Crystal record: In2Al3NP4 (R3m)

This crystal was built from In2Ga3NAs4 (R3m; itself made from GaAs by substitution) by replacing Ga by Al, then replacing As by P.

Structure relaxed by PBEsol in the program VASP. Relaxed separately: the machine-learned potential PET-MAD-S 1.6.

Computing times, on virtual CPUs of a shared server
Method | k-points | One run
PBEsol (VASP) | 8×8×8 | 2.4 min on 4 CPUs
PET-MAD-S 1.6 | n/a | under 1 s on 1 CPU
One run is the wall time to compute the 10-atom cell from scratch, at fixed geometry with those k-points, plus any analysis of its bands, orbitals and charges, which differs between methods.

A machine-learned potential finds that this structure, once disturbed, distorts and gains at least 90 meV per atom. The formation energy's elemental references include orthorhombic P.

{"space_group": "R3m (No. 160, hexagonal axes)", "abc_angstrom": [3.838, 3.838, 47.477], "angles": [90, 90, 120], "sites": [["N", "3a", 0, 0, 0.9527], ["Al", "3a", 0, 0, 0.9924], ["Al", "3a", 0, 0, 0.6098], ["Al", "3a", 0, 0, 0.3933], ["P", "3a", 0, 0, 0.5606], ["P", "3a", 0, 0, 0.1524], ["P", "3a", 0, 0, 0.7435], ["P", "3a", 0, 0, 0.3435], ["In", "3a", 0, 0, 0.2051], ["In", "3a", 0, 0, 0.7967]]}

In has 4 P at 2.45 to 2.52 Å.

Formation energy (eV/atom): PBEsol gives −0.332, PET-MAD-S 1.6 gives −0.470
Volume per atom (Å³): PBEsol gives 20.19, PET-MAD-S 1.6 gives 20.34

It has no band gap in PBEsol. The tight-binding model GFN1-xTB disagrees on the volume per atom, giving 21.77 Å³.

At 0 K, PET-MAD-S 1.6 finds it unstable against strain.